Tetragonal Ba2PdLi3Ga4 from first principles

This crystal was derived from Ba2PdAu3Ga4 (P-4m2) by replacing Au by Li.

r2SCAN: meta-GGA DFT (our DFT code), gave the structure
PBEsol: plane-wave DFT (our DFT code), relaxed for itself
PET-OMat-S: machine-learned potential, relaxed for itself
WC: plane-wave DFT with the Wu-Cohen GGA (GPAW), at the r2SCAN geometry

Computing times, on virtual CPUs of a shared AMD EPYC server
Method | k-points | One run
r2SCAN (our DFT code) | 7×7×3 | 72 s on 1 CPU
PBEsol (our DFT code) | 7×7×3 | 35 s on 1 CPU
WC (GPAW) | 7×7×3 | not given
MS1 (VASP) | 7×7×3 | not given
r2SCAN+SOC (our DFT code) | 7×7×3 | 93 s on 2 CPUs
HSE12s (our DFT code) | 7×7×3 | 74 s on 6 CPUs
PET-OMat-S | n/a | under 1 s on 1 CPU
One run is the wall time to compute the 10-atom cell from scratch, at fixed geometry with those k-points, plus any analysis of its bands, orbitals and charges, which differs between methods.

A machine-learned potential finds that this structure, once disturbed, distorts and gains at least 17 meV per atom. The density of states is a broadened average over interpolated bands, and can be 20% or more from the value at the Fermi level itself.

Property | Method and value
Formation energy (eV/atom) | r2SCAN gives −0.361, PBEsol gives −0.333, PET-OMat-S gives −0.335
Volume per atom (Å³) | r2SCAN gives 23.25, PBEsol gives 22.25, PET-OMat-S gives 23.69
Density of states at E_F (states/eV per atom) | r2SCAN gives 0.58, PBEsol gives 0.69, WC gives 0.68

It has no band gap in r2SCAN. It has none in HSE12s either.

At 0 K, r2SCAN finds a vibration that is very soft or unstable.

Tetragonal, P-4m2 (No. 115), with a = 4.504 Å, c = 11.463 Å
Ga 1c (1/2, 1/2, 1/2), 1d (0, 0, 1/2), 2g (1/2, 0, 0.0995)
Pd 1a (0, 0, 0)
Ba 2g (0, 1/2, 0.2446)
Li 1b (1/2, 1/2, 0), 2g (1/2, 0, 0.3729)